Relaxed structures: Rb2PBr5

Films of Rb2PBr5 with (100) faces were cut to different thicknesses. Each has the bulk's composition, and bare surfaces. Indices refer to the conventional cell of the ordered crystal (I4mm). The in-plane lattice was held at the bulk's, and all atoms relaxed.

Rb2PBr5 (I4mm), relaxed in r2SCAN (VASP):
{"group": "I4mm", "cell": {"a": 7.823, "c": 9.358}, "sites": [["Br", "2a", 0, 0, 0.0049], ["Br", "8c", 0.2343, 0.2343, 0.7501], ["P", "2a", 0, 0, 0.7652], ["Rb", "4b", 0, 0.5, 0.0004]]}

Rb2PBr5 (I4mm), relaxed in PBEsol (VASP):
{"group": "I4mm", "cell": {"a": 7.706, "c": 9.271}, "sites": [["Br", "2a", 0, 0, 0.0079], ["Br", "8c", 0.2353, 0.2353, 0.7498], ["P", "2a", 0, 0, 0.7648], ["Rb", "4b", 0, 0.5, 0.4998]]}

The (100) surface of Rb2PBr5 (I4mm), 7.7 Å film, relaxed in r2SCAN (VASP):
16
Lattice="7.8228 0 0 0 9.3569 0 0 0 20.4824" pbc="T T F"
Br 2.147 7.276 6.565
Br 5.676 7.276 6.565
Br 3.911 4.685 8.022
P 3.911 6.933 8.1
Rb 0 4.671 8.714
Rb 0 9.074 8.824
Br 1.92 2.166 10.096
Br 5.903 2.166 10.096
Br 1.991 6.844 10.387
Br 5.832 6.844 10.387
Rb 3.911 4.396 11.658
Rb 3.911 9.349 11.769
P 0 2.254 12.382
Br 0 0.006 12.461
Br 1.765 2.597 13.917
Br 6.058 2.597 13.917

The (100) surface of Rb2PBr5 (I4mm), 7.7 Å film, relaxed in PBEsol (VASP):
16
Lattice="7.7063 0 0 0 9.2708 0 0 0 20.4824" pbc="T T F"
Br 2.083 7.151 6.648
Br 5.623 7.151 6.648
Br 3.853 4.595 8.152
P 3.853 6.854 8.232
Rb 0 4.71 8.644
Rb 0 9.01 8.774
Br 1.859 2.184 10.117
Br 5.848 2.184 10.117
Br 1.994 6.82 10.365
Br 5.712 6.82 10.365
Rb 3.853 4.374 11.709
Rb 3.853 0.074 11.838
P 0 2.219 12.25
Br 0 9.23 12.331
Br 1.77 2.516 13.834
Br 5.936 2.516 13.834

The (100) surface of Rb2PBr5 (I4mm), 11.6 Å film, relaxed in r2SCAN (VASP):
24
Lattice="7.8228 0 0 0 9.3569 0 0 0 24.3361" pbc="T T F"
Br 2.113 7.206 6.444
Br 5.709 7.206 6.444
Br 3.911 4.626 7.965
P 3.911 6.89 8.047
Rb 0 4.837 8.452
Rb 0 9.124 8.627
Br 2.047 6.897 10.15
Br 5.776 6.897 10.15
Br 1.832 2.334 10.315
Br 5.99 2.334 10.315
P 0 2.204 12.168
Rb 3.911 4.702 12.168
Rb 3.911 9.165 12.168
Br 0 9.321 12.168
Br 1.832 2.334 14.021
Br 5.99 2.334 14.021
Br 2.047 6.897 14.186
Br 5.776 6.897 14.186
Rb 0 9.124 15.709
Rb 0 4.837 15.884
P 3.911 6.89 16.289
Br 3.911 4.626 16.371
Br 2.113 7.206 17.892
Br 5.709 7.206 17.892

The (100) surface of Rb2PBr5 (I4mm), 11.6 Å film, relaxed in PBEsol (VASP):
24
Lattice="7.7063 0 0 0 9.2708 0 0 0 24.3361" pbc="T T F"
Br 2.059 7.123 6.557
Br 5.647 7.123 6.557
Br 3.853 4.556 8.095
P 3.853 6.828 8.179
Rb 0 4.818 8.483
Rb 0 9.045 8.66
Br 2.023 6.846 10.204
Br 5.684 6.846 10.204
Br 1.808 2.315 10.333
Br 5.898 2.315 10.333
P 0 2.189 12.168
Rb 3.853 4.64 12.168
Rb 3.853 9.12 12.168
Br 0 9.208 12.168
Br 1.808 2.315 14.003
Br 5.898 2.315 14.003
Br 2.023 6.846 14.132
Br 5.684 6.846 14.132
Rb 0 9.045 15.676
Rb 0 4.818 15.854
Br 3.853 4.556 16.241
P 3.853 6.828 16.157
Br 2.059 7.123 17.779
Br 5.647 7.123 17.779

The (100) surface of Rb2PBr5 (I4mm), 15.4 Å film, relaxed in r2SCAN (VASP):
32
Lattice="7.8228 0 0 0 9.3569 0 0 0 28.1897" pbc="T T F"
Br 2.13 7.224 6.445
Br 5.693 7.224 6.445
Br 3.911 4.655 7.962
P 3.911 6.909 8.018
Rb 0 4.762 8.531
Rb 0 9.128 8.646
Br 1.889 2.267 10.169
Br 5.933 2.267 10.169
Br 2.016 6.889 10.194
Br 5.807 6.889 10.194
Rb 3.911 4.625 11.939
Rb 3.911 9.283 11.932
P 0 2.211 12.165
Br 0 9.324 12.187
Br 1.78 2.418 13.878
Br 6.042 2.418 13.878
Br 2.131 7.096 14.312
Br 5.692 7.096 14.312
Br 3.911 4.646 16.003
P 3.911 6.889 16.024
Rb 0 4.605 16.258
Rb 0 9.304 16.251
Br 1.895 2.21 17.995
Br 5.928 2.21 17.995
Br 2.022 6.946 18.021
Br 5.801 6.946 18.021
Rb 3.911 4.449 19.543
Rb 3.911 0.084 19.659
P 0 2.23 20.172
Br 0 9.333 20.227
Br 1.781 2.545 21.744
Br 6.042 2.545 21.744

The (100) surface of Rb2PBr5 (I4mm), 15.4 Å film, relaxed in PBEsol (VASP):
32
Lattice="7.7063 0 0 0 9.2708 0 0 0 28.1897" pbc="T T F"
Br 2.069 7.112 6.586
Br 5.637 7.112 6.586
Br 3.853 4.566 8.141
P 3.853 6.831 8.197
Rb 0 4.778 8.537
Rb 0 9.043 8.684
Br 1.838 2.269 10.241
Br 5.868 2.269 10.241
Br 2.007 6.845 10.254
Br 5.699 6.845 10.254
P 0 2.195 12.145
Rb 3.853 4.612 12.056
Rb 3.853 9.225 12.056
Br 0 9.212 12.19
Br 1.783 2.383 13.895
Br 5.923 2.383 13.895
Br 2.07 7.019 14.295
Br 5.636 7.019 14.295
Br 3.853 4.577 16
P 3.853 6.831 16.045
Rb 0 4.589 16.133
Rb 0 9.247 16.133
Br 1.846 2.209 17.935
Br 5.861 2.209 17.935
Br 2.015 6.904 17.948
Br 5.691 6.904 17.948
Rb 3.853 4.408 19.506
Rb 3.853 0.143 19.653
P 0 2.196 19.993
Br 0 9.202 20.049
Br 1.784 2.476 21.604
Br 5.922 2.476 21.604

The (100) surface of Rb2PBr5 (I4mm), 19.3 Å film, relaxed in r2SCAN (VASP):
40
Lattice="7.8228 0 0 0 9.3569 0 0 0 32.0434" pbc="T T F"
Br 2.123 7.214 6.385
Br 5.699 7.214 6.385
Br 3.911 4.641 7.907
P 3.911 6.9 7.971
Rb 0 4.793 8.441
Rb 0 9.13 8.582
Br 2.029 6.894 10.113
Br 5.794 6.894 10.113
Br 1.865 2.296 10.18
Br 5.958 2.296 10.18
Rb 3.911 4.681 12.001
Rb 3.911 9.244 11.967
P 0 2.202 12.109
Br 0 9.32 12.128
Br 1.804 2.379 13.879
Br 6.019 2.379 13.879
Br 2.083 7.019 14.192
Br 5.74 7.019 14.192
Br 3.911 4.622 16.022
Rb 0 4.736 16.022
P 3.911 6.874 16.022
Rb 0 9.324 16.022
Br 2.083 7.019 17.852
Br 5.74 7.019 17.852
Br 1.804 2.379 18.164
Br 6.019 2.379 18.164
P 0 2.202 19.934
Br 0 9.32 19.916
Rb 3.911 4.681 20.043
Rb 3.911 9.244 20.077
Br 1.865 2.296 21.863
Br 5.958 2.296 21.863
Br 2.029 6.894 21.93
Br 5.794 6.894 21.93
Rb 0 9.13 23.461
Rb 0 4.793 23.602
Br 3.911 4.641 24.136
P 3.911 6.9 24.073
Br 2.123 7.214 25.658
Br 5.699 7.214 25.658

The (100) surface of Rb2PBr5 (I4mm), 19.3 Å film, relaxed in PBEsol (VASP):
40
Lattice="7.7063 0 0 0 9.2708 0 0 0 32.0434" pbc="T T F"
Br 2.065 7.109 6.565
Br 5.642 7.109 6.565
Br 3.853 4.558 8.115
P 3.853 6.825 8.178
Rb 0 4.791 8.511
Rb 0 9.044 8.668
Br 2.013 6.846 10.224
Br 5.693 6.846 10.224
Br 1.826 2.286 10.272
Br 5.88 2.286 10.272
P 0 2.189 12.148
Rb 3.853 4.639 12.102
Rb 3.853 9.193 12.081
Br 0 9.209 12.182
Br 1.795 2.355 13.926
Br 5.911 2.355 13.926
Br 2.041 6.963 14.212
Br 5.665 6.963 14.212
Br 3.853 4.561 16.022
Rb 0 4.684 16.022
P 3.853 6.821 16.022
Rb 0 9.265 16.022
Br 2.041 6.963 17.831
Br 5.665 6.963 17.831
Br 1.795 2.355 18.117
Br 5.911 2.355 18.117
P 0 2.189 19.896
Rb 3.853 4.639 19.941
Br 0 9.209 19.862
Rb 3.853 9.193 19.963
Br 1.826 2.286 21.772
Br 5.88 2.286 21.772
Br 2.013 6.846 21.819
Br 5.693 6.846 21.819
Rb 0 9.044 23.375
Rb 0 4.791 23.532
Br 3.853 4.558 23.928
P 3.853 6.825 23.866
Br 2.065 7.109 25.479
Br 5.642 7.109 25.479
